Crystal record: Ta3FeAl2C (Fd-3m)

The starting structure is that of Ti3NiAl2C (Fd-3m), with Ni replaced by Fe, and Ti replaced by Ta.

VASP relaxed the atoms and the lattice in PBE, with PBE PAW potentials (C, Al, Fe_pv, Ta_pv), a 520 eV cutoff, Gaussian smearing of 0.1 eV and 4×4×4 k-points along the computed cell's own vectors. The spins are collinear and spin–orbit coupling is left out, so no moment has an orbital part. An atom's moment is the part within a sphere round it, so the atoms' moments needn't add up to the cell's.

Computing times, on virtual CPUs of a shared server
Method | k-points | Work | Runs | Total CPU time
PBE (VASP) | 4×4×4 | 1 cell of 28 atoms, relaxed | 5 | 2.9 h
A total includes any relaxation, mostly from another method's geometry, and further runs for band edges, spin states, other properties or references, whose cells and meshes can differ.

The PBE formation energy is against the pure elements, each relaxed by the same method, and has no fitted corrections. In a test on known compounds, such values lay typically 0.05 eV per atom from measured enthalpies, and over 0.18 in one case of ten. It doesn't show whether the crystal is stable against other compounds.

The crystal is cubic (Fd-3m). Its 28-atom cell in extended XYZ format, in Å:
28
Lattice="0 5.7948 5.7948 5.7948 0 5.7948 5.7948 5.7948 0" pbc="T T T"
C 4.346 1.449 4.346
C 4.346 4.346 1.449
C 1.449 4.346 4.346
C 1.449 1.449 1.449
Al 6.744 4.846 6.744
Al 7.743 7.743 9.641
Al 9.641 7.743 7.743
Al 9.641 9.641 9.641
Al 4.846 6.744 6.744
Al 4.846 4.846 4.846
Al 6.744 6.744 4.846
Al 7.743 9.641 7.743
Fe 4.346 7.243 4.346
Fe 4.346 4.346 7.243
Fe 7.243 4.346 4.346
Fe 7.243 7.243 7.243
Ta 2.897 2.897 5.134
Ta 9.353 5.795 5.795
Ta 2.237 5.795 5.795
Ta 5.795 5.795 2.237
Ta 5.795 2.237 5.795
Ta 5.795 9.353 5.795
Ta 2.897 0.661 2.897
Ta 5.134 2.897 2.897
Ta 0.661 2.897 2.897
Ta 2.897 5.134 2.897
Ta 5.795 5.795 9.353
Ta 2.897 2.897 0.661

Spin moments in μB, in the same order of atoms:
PBE: 0.00 0.00 0.00 0.00 0.00 0.00 0.00 0.00 0.00 0.00 0.00 0.00 0.00 0.00 0.00 0.00 0.00 0.00 0.00 0.00 0.00 0.00 0.00 0.00 0.00 0.00 0.00 0.00

Property | Method and value
Net spin moment of the 28-atom cell | PBE gives 0.00 μB
Formation energy | PBE gives −0.541 eV/atom
Volume | PBE gives 13.90 Å³ per atom

In PBE the state given has no atom with a moment of 0.1 μB or more, and no gap or one of under 0.1 eV. Its spins started with sizes of 3 μB on Fe. The crystal was first relaxed from a start with parallel spins, and two other patterns of signs were then tried at that geometry. Both ended with much the same moments as the first. An order that wasn't tried may lie lower. The relaxation kept the symmetry of the atoms and their starting spins. Any distortions of under 0.02 Å were then averaged out.